Relaxed structures: K4NaCl5

Films of K4NaCl5 with (11-20) faces were cut to different thicknesses. Each has the bulk's composition, and bare surfaces. Indices refer to the conventional cell of the ordered crystal (R-3m). On the cubic axes of the simpler crystal in which Na and K aren't told apart, (11-20) is of the type {110}. The in-plane lattice was held at the bulk's, and all atoms relaxed.

K4NaCl5 (R-3m), relaxed in PBE (VASP):
{"group": "R-3m", "cell": {"a": 4.406, "c": 54.317}, "sites": [["Cl", "3b", 0, 0, 0.5], ["Cl", "6c", 0, 0, 0.0974], ["Cl", "6c", 0, 0, 0.3053], ["K", "6c", 0, 0, 0.2013], ["K", "6c", 0, 0, 0.396], ["Na", "3a", 0, 0, 0]]}

The (11-20) surface of K4NaCl5 (R-3m), 4.4 Å film, relaxed in PBE (VASP):
20
Lattice="18.2836 0 0 -1.0617 7.5571 0 0 0 15.203" pbc="T T F"
Cl 9.142 0 6.519
K 14.686 0.684 6.581
Cl 1.371 1.739 6.552
Cl 12.508 2.994 6.567
Cl 4.714 4.563 6.567
Cl 15.851 5.818 6.552
K 2.536 6.873 6.581
K 6.935 2.299 6.677
K 10.287 5.258 6.677
Na -0.531 3.779 7.17
Na 0 0 8.033
K 10.818 1.48 8.526
K 6.404 6.077 8.526
Cl 5.245 0.785 8.636
K 3.067 3.095 8.621
K 14.155 4.462 8.621
Cl 11.977 6.772 8.636
Cl 16.382 2.039 8.651
Cl 8.611 3.779 8.684
Cl 0.84 5.518 8.651

The (11-20) surface of K4NaCl5 (R-3m), 6.6 Å film, relaxed in PBE (VASP):
30
Lattice="18.2836 0 0 -1.0617 7.5571 0 0 0 17.406" pbc="T T F"
Cl 9.142 0 6.501
K 14.771 0.689 6.507
Cl 12.492 2.982 6.463
Cl 4.729 4.575 6.463
K 2.451 6.868 6.507
Cl 1.246 1.642 6.648
K 6.936 2.274 6.56
K 10.286 5.283 6.56
Cl 15.976 5.915 6.648
Na -0.531 3.779 6.966
Na 0 0 8.703
Cl 5.227 0.771 8.703
K 10.834 1.495 8.703
Cl 16.291 2.193 8.703
K 3.114 3.101 8.703
Cl 8.611 3.779 8.703
K 14.108 4.456 8.703
Cl 0.931 5.364 8.703
K 6.387 6.062 8.703
Cl 11.995 6.786 8.703
Na -0.531 3.779 10.44
Cl 1.246 1.642 10.758
K 6.936 2.274 10.846
K 10.286 5.283 10.846
Cl 15.976 5.915 10.758
Cl 9.142 0 10.905
K 14.771 0.689 10.899
Cl 12.492 2.982 10.943
Cl 4.729 4.575 10.943
K 2.451 6.868 10.899

The (11-20) surface of K4NaCl5 (R-3m), 8.8 Å film, relaxed in PBE (VASP):
40
Lattice="18.2836 0 0 -1.0617 7.5571 0 0 0 19.6089" pbc="T T F"
Cl 9.142 0 6.438
Cl 12.503 2.966 6.431
Cl 4.719 4.591 6.431
K 6.941 2.288 6.522
K 10.281 5.269 6.522
K 14.798 0.713 6.55
K 2.424 6.844 6.55
Cl 1.247 1.645 6.66
Cl 15.975 5.912 6.66
Na -0.531 3.779 7.156
Na 0 0 8.54
Cl 5.27 0.787 8.603
K 10.813 1.49 8.57
K 3.131 3.111 8.606
Cl 8.611 3.779 8.639
K 14.091 4.446 8.606
K 6.409 6.067 8.57
Cl 11.952 6.77 8.603
Cl 16.313 2.178 8.786
Cl 0.909 5.379 8.786
Cl 1.439 1.6 10.823
Cl 15.783 5.957 10.823
Cl 9.142 0 10.97
K 14.622 0.668 11.003
K 6.939 2.288 11.039
Cl 12.483 2.992 11.006
Cl 4.739 4.565 11.006
K 10.282 5.269 11.039
K 2.6 6.89 11.003
Na -0.531 3.779 11.069
Na 0 0 12.452
Cl 16.506 2.134 12.949
Cl 0.716 5.423 12.949
K 10.812 1.49 13.087
K 2.955 3.066 13.059
K 14.267 4.491 13.059
K 6.41 6.067 13.087
Cl 5.25 0.813 13.178
Cl 8.611 3.779 13.17
Cl 11.972 6.745 13.178
